Relaxed structures: ZrPtSi2

A uniaxial stress strained ZrPtSi2 along [010]. Positive strain is tensile. Indices refer to the conventional cell of the ordered crystal (Pmc21). The atoms and the rest of the lattice relaxed, so that the only stress is the imposed one.

ZrPtSi2 (Pmc21), relaxed in rSCAN (VASP):
{"group": "Pmc2_1", "cell": {"a": 3.138, "b": 6.914, "c": 6.116}, "sites": [["Pt", "2a", 0, 0.0685, 0.5061], ["Si", "2a", 0, 0.2632, 0.1687], ["Si", "2b", 0.5, 0.1717, 0.8279], ["Zr", "2b", 0.5, 0.4464, 0.4973]]}

ZrPtSi2 (Pmc21), -2% uniaxial strain along [010], relaxed in PBEsol (VASP):
{"group": "Pmc2_1", "cell": {"a": 3.087, "b": 6.781, "c": 6.184}, "sites": [["Pt", "2a", 0, 0.0712, 0.5083], ["Si", "2a", 0, 0.2628, 0.1704], ["Si", "2b", 0.5, 0.1726, 0.8257], ["Zr", "2b", 0.5, 0.4457, 0.4956]]}

ZrPtSi2 (Pmc21), -1% uniaxial strain along [010], relaxed in PBEsol (VASP):
{"group": "Pmc2_1", "cell": {"a": 3.067, "b": 6.851, "c": 6.164}, "sites": [["Pt", "2a", 0, 0.0709, 0.5079], ["Si", "2a", 0, 0.2619, 0.1702], ["Si", "2b", 0.5, 0.1737, 0.8259], ["Zr", "2b", 0.5, 0.4467, 0.4959]]}

ZrPtSi2 (Pmc21), +1% uniaxial strain along [010], relaxed in PBEsol (VASP):
{"group": "Pmc2_1", "cell": {"a": 3.034, "b": 6.989, "c": 6.117}, "sites": [["Pt", "2a", 0, 0.0703, 0.5073], ["Si", "2a", 0, 0.2605, 0.1702], ["Si", "2b", 0.5, 0.1755, 0.8261], ["Zr", "2b", 0.5, 0.4488, 0.4965]]}

ZrPtSi2 (Pmc21), +2% uniaxial strain along [010], relaxed in PBEsol (VASP):
{"group": "Pmc2_1", "cell": {"a": 3.018, "b": 7.058, "c": 6.099}, "sites": [["Pt", "2a", 0, 0.0699, 0.5068], ["Si", "2a", 0, 0.26, 0.1705], ["Si", "2b", 0.5, 0.1763, 0.8259], ["Zr", "2b", 0.5, 0.4498, 0.4968]]}

ZrPtSi2 (Pmc21), +2% uniaxial strain along [010], relaxed in rSCAN (VASP):
{"group": "Pmc2_1", "cell": {"a": 3.099, "b": 7.052, "c": 6.079}, "sites": [["Pt", "2a", 0, 0.068, 0.5057], ["Si", "2a", 0, 0.2615, 0.1692], ["Si", "2b", 0.5, 0.1734, 0.8273], ["Zr", "2b", 0.5, 0.4489, 0.4977]]}

ZrPtSi2 (Pmc21), +2% uniaxial strain along [010], other dimensions held, relaxed in PBEsol (VASP):
{"group": "Pmc2_1", "cell": {"a": 3.05, "b": 7.058, "c": 6.14}, "sites": [["Pt", "2a", 0, 0.0694, 0.5066], ["Si", "2a", 0, 0.2602, 0.171], ["Si", "2b", 0.5, 0.1746, 0.8253], ["Zr", "2b", 0.5, 0.4493, 0.4971]]}
